Relaxed structures: SrTiO3

In SrTiO3, one O atom in 24 (4-fold site) was replaced by Cl or Se. All runs used one cell of 40 atoms, in which the atoms and the lattice relaxed.

SrTiO3 (I4/mcm), relaxed in B3LYP:
{"group": "I4/mcm", "cell": {"a": 5.549, "c": 7.867}, "sites": [["O", "4a", 0, 0, 0.25], ["O", "8h", 0.2347, 0.2653, 0.5], ["Sr", "4b", 0, 0.5, 0.25], ["Ti", "4c", 0, 0, 0]]}

Cl substituting for O (4-fold site) in SrTiO3 (I4/mcm), 1 in 24, relaxed in r2SCAN:
{"group": "Imm2", "cell": {"a": 8.021, "b": 15.706, "c": 7.828}, "sites": [["Cl", "2a", 0, 0, 0.791], ["O", "2a", 0, 0, 0.2114], ["O", "2b", 0, 0.5, 0.1784], ["O", "2b", 0, 0.5, 0.7807], ["O", "4c", 0.197, 0.5, 0.4883], ["O", "4c", 0.2156, 0, 0.4934], ["O", "4d", 0, 0.2437, 0.7451], ["O", "4d", 0, 0.2472, 0.262], ["O", "8e", 0.2328, 0.3758, 0.2446], ["O", "8e", 0.2417, 0.2496, 0.0002], ["O", "8e", 0.2474, 0.3748, 0.7466], ["Sr", "4d", 0, 0.1275, 0.4943], ["Sr", "4d", 0, 0.1359, 0.0261], ["Sr", "4d", 0, 0.3686, 0.9901], ["Sr", "4d", 0, 0.3687, 0.5159], ["Ti", "4c", 0.2144, 0.5, 0.2539], ["Ti", "4c", 0.2487, 0.5, 0.759], ["Ti", "8e", 0.2492, 0.2539, 0.2541]]}

Cl substituting for O (4-fold site) in SrTiO3 (I4/mcm), 1 in 24, relaxed in PBEsol:
{"group": "Imm2", "cell": {"a": 7.969, "b": 15.648, "c": 7.783}, "sites": [["Cl", "2a", 0, 0, 0.7953], ["O", "2a", 0, 0, 0.2085], ["O", "2b", 0, 0.5, 0.173], ["O", "2b", 0, 0.5, 0.7824], ["O", "4c", 0.1954, 0.5, 0.4891], ["O", "4c", 0.2122, 0, 0.4939], ["O", "4d", 0, 0.2434, 0.7434], ["O", "4d", 0, 0.247, 0.2647], ["O", "8e", 0.2323, 0.3759, 0.2442], ["O", "8e", 0.2395, 0.2494, 0.0007], ["O", "8e", 0.2471, 0.3747, 0.7466], ["Sr", "4d", 0, 0.127, 0.4956], ["Sr", "4d", 0, 0.1363, 0.0271], ["Sr", "4d", 0, 0.3685, 0.9897], ["Sr", "4d", 0, 0.3686, 0.5153], ["Ti", "4c", 0.2145, 0.5, 0.2527], ["Ti", "4c", 0.2489, 0.5, 0.7578], ["Ti", "8e", 0.2493, 0.2538, 0.254]]}

Cl substituting for O (4-fold site) in SrTiO3 (I4/mcm), 1 in 24, relaxed in r2SCAN+D3(BJ)-ATM:
{"group": "Imm2", "cell": {"a": 7.998, "b": 15.675, "c": 7.8}, "sites": [["Cl", "2a", 0, 0, 0.7918], ["O", "2a", 0, 0, 0.2111], ["O", "2b", 0, 0.5, 0.1778], ["O", "2b", 0, 0.5, 0.7811], ["O", "4c", 0.1972, 0.5, 0.4891], ["O", "4c", 0.2153, 0, 0.4941], ["O", "4d", 0, 0.2436, 0.7449], ["O", "4d", 0, 0.2472, 0.2622], ["O", "8e", 0.2328, 0.3758, 0.2452], ["O", "8e", 0.2415, 0.2497, 0.0005], ["O", "8e", 0.2474, 0.3748, 0.7468], ["Sr", "4d", 0, 0.1273, 0.4944], ["Sr", "4d", 0, 0.1359, 0.0255], ["Sr", "4d", 0, 0.3686, 0.9899], ["Sr", "4d", 0, 0.3687, 0.5152], ["Ti", "4c", 0.2147, 0.5, 0.2533], ["Ti", "4c", 0.2486, 0.5, 0.7581], ["Ti", "8e", 0.2492, 0.2539, 0.2537]]}

Cl substituting for O (4-fold site) in SrTiO3 (I4/mcm), 1 in 24, relaxed in HSE06:
{"group": "Imm2", "cell": {"a": 8.007, "b": 15.637, "c": 7.813}, "sites": [["Cl", "2a", 0, 0, 0.7893], ["O", "2a", 0, 0, 0.2123], ["O", "2b", 0, 0.5, 0.1809], ["O", "2b", 0, 0.5, 0.7798], ["O", "4c", 0.1981, 0.5, 0.4876], ["O", "4c", 0.2169, 0, 0.4926], ["O", "4d", 0, 0.2439, 0.7455], ["O", "4d", 0, 0.2472, 0.2604], ["O", "8e", 0.2332, 0.3756, 0.2443], ["O", "8e", 0.2428, 0.2495, 0.9996], ["O", "8e", 0.2476, 0.375, 0.7464], ["Sr", "4d", 0, 0.1278, 0.4939], ["Sr", "4d", 0, 0.1355, 0.0268], ["Sr", "4d", 0, 0.3686, 0.9907], ["Sr", "4d", 0, 0.3688, 0.5169], ["Ti", "4c", 0.2143, 0.5, 0.2548], ["Ti", "4c", 0.2486, 0.5, 0.76], ["Ti", "8e", 0.2492, 0.2541, 0.2545]]}

Se substituting for O (4-fold site) in SrTiO3 (I4/mcm), 1 in 24, relaxed in r2SCAN:
{"group": "Imm2", "cell": {"a": 8.058, "b": 15.614, "c": 7.988}, "sites": [["O", "2a", 0, 0, 0.2154], ["O", "2b", 0, 0.5, 0.1722], ["O", "2b", 0, 0.5, 0.7762], ["O", "4c", 0.1864, 0.5, 0.4879], ["O", "4c", 0.2269, 0, 0.483], ["O", "4d", 0, 0.2406, 0.7418], ["O", "4d", 0, 0.2428, 0.2642], ["O", "8e", 0.2183, 0.3738, 0.2451], ["O", "8e", 0.2399, 0.251, 0.9953], ["O", "8e", 0.2445, 0.3739, 0.7398], ["Se", "2a", 0, 0, 0.7794], ["Sr", "4d", 0, 0.1254, 0.4941], ["Sr", "4d", 0, 0.1345, 0.0313], ["Sr", "4d", 0, 0.3667, 0.521], ["Sr", "4d", 0, 0.3708, 0.9928], ["Ti", "4c", 0.2097, 0.5, 0.265], ["Ti", "4c", 0.2457, 0.5, 0.7605], ["Ti", "8e", 0.2482, 0.2542, 0.2632]]}

Se substituting for O (4-fold site) in SrTiO3 (I4/mcm), 1 in 24, relaxed in PBEsol:
{"group": "Imm2", "cell": {"a": 8.009, "b": 15.57, "c": 7.913}, "sites": [["O", "2a", 0, 0, 0.2215], ["O", "2a", 0, 0, 0.8335], ["O", "2b", 0, 0.5, 0.7873], ["O", "4c", 0.1851, 0, 0.511], ["O", "4c", 0.2236, 0.5, 0.5153], ["O", "4d", 0, 0.2575, 0.7328], ["O", "4d", 0, 0.2598, 0.2597], ["O", "8e", 0.2176, 0.126, 0.755], ["O", "8e", 0.2376, 0.2491, 0.0028], ["O", "8e", 0.2442, 0.1261, 0.26], ["Se", "2b", 0, 0.5, 0.2173], ["Sr", "4d", 0, 0.1295, 0.0085], ["Sr", "4d", 0, 0.1334, 0.4801], ["Sr", "4d", 0, 0.365, 0.9681], ["Sr", "4d", 0, 0.3754, 0.5051], ["Ti", "4c", 0.2093, 0, 0.7369], ["Ti", "4c", 0.246, 0, 0.2407], ["Ti", "8e", 0.2482, 0.2458, 0.7382]]}

Se substituting for O (4-fold site) in SrTiO3 (I4/mcm), 1 in 24, relaxed in r2SCAN+D3(BJ)-ATM:
{"group": "Imm2", "cell": {"a": 8.038, "b": 15.597, "c": 7.938}, "sites": [["O", "2a", 0, 0, 0.2153], ["O", "2b", 0, 0.5, 0.1714], ["O", "2b", 0, 0.5, 0.7768], ["O", "4c", 0.1866, 0.5, 0.4887], ["O", "4c", 0.2267, 0, 0.4842], ["O", "4d", 0, 0.2406, 0.7421], ["O", "4d", 0, 0.2429, 0.2645], ["O", "8e", 0.2184, 0.3739, 0.2457], ["O", "8e", 0.2398, 0.251, 0.9965], ["O", "8e", 0.2446, 0.3739, 0.7404], ["Se", "2a", 0, 0, 0.7801], ["Sr", "4d", 0, 0.1252, 0.4936], ["Sr", "4d", 0, 0.1347, 0.0305], ["Sr", "4d", 0, 0.3667, 0.52], ["Sr", "4d", 0, 0.3707, 0.992], ["Ti", "4c", 0.2099, 0.5, 0.264], ["Ti", "4c", 0.2457, 0.5, 0.7599], ["Ti", "8e", 0.2482, 0.2542, 0.2619]]}

Se substituting for O (4-fold site) in SrTiO3 (I4/mcm), 1 in 24, relaxed in HSE06:
{"group": "Imm2", "cell": {"a": 8.042, "b": 15.533, "c": 8.005}, "sites": [["O", "2a", 0, 0, 0.216], ["O", "2b", 0, 0.5, 0.1739], ["O", "2b", 0, 0.5, 0.7752], ["O", "4c", 0.1867, 0.5, 0.4862], ["O", "4c", 0.2275, 0, 0.4812], ["O", "4d", 0, 0.2411, 0.7418], ["O", "4d", 0, 0.2426, 0.2632], ["O", "8e", 0.2189, 0.3737, 0.2441], ["O", "8e", 0.2404, 0.2509, 0.9934], ["O", "8e", 0.2445, 0.3739, 0.7392], ["Se", "2a", 0, 0, 0.7781], ["Sr", "4d", 0, 0.1258, 0.4951], ["Sr", "4d", 0, 0.1338, 0.0328], ["Sr", "4d", 0, 0.3668, 0.5233], ["Sr", "4d", 0, 0.3708, 0.994], ["Ti", "4c", 0.2092, 0.5, 0.2663], ["Ti", "4c", 0.2457, 0.5, 0.7619], ["Ti", "8e", 0.2482, 0.2542, 0.2647]]}

Se substituting for O (4-fold site) in SrTiO3 (I4/mcm), 1 in 24, relaxed in B3LYP:
{"group": "Imm2", "cell": {"a": 8.092, "b": 15.552, "c": 8.299}, "sites": [["O", "2a", 0, 0, 0.2767], ["O", "2a", 0, 0, 0.6722], ["O", "2b", 0, 0.5, 0.7132], ["O", "4c", 0.1819, 0, 0.9791], ["O", "4c", 0.2216, 0.5, 0.9756], ["O", "4d", 0, 0.2585, 0.2372], ["O", "4d", 0, 0.2586, 0.7663], ["O", "8e", 0.2196, 0.1265, 0.7368], ["O", "8e", 0.237, 0.2505, 0.487], ["O", "8e", 0.2434, 0.1258, 0.2363], ["Se", "2b", 0, 0.5, 0.2831], ["Sr", "4d", 0, 0.1288, 0.4974], ["Sr", "4d", 0, 0.1324, 0.031], ["Sr", "4d", 0, 0.3671, 0.5408], ["Sr", "4d", 0, 0.373, 0.0044], ["Ti", "4c", 0.2076, 0, 0.7687], ["Ti", "4c", 0.2476, 0, 0.2662], ["Ti", "8e", 0.2483, 0.2457, 0.7703]]}
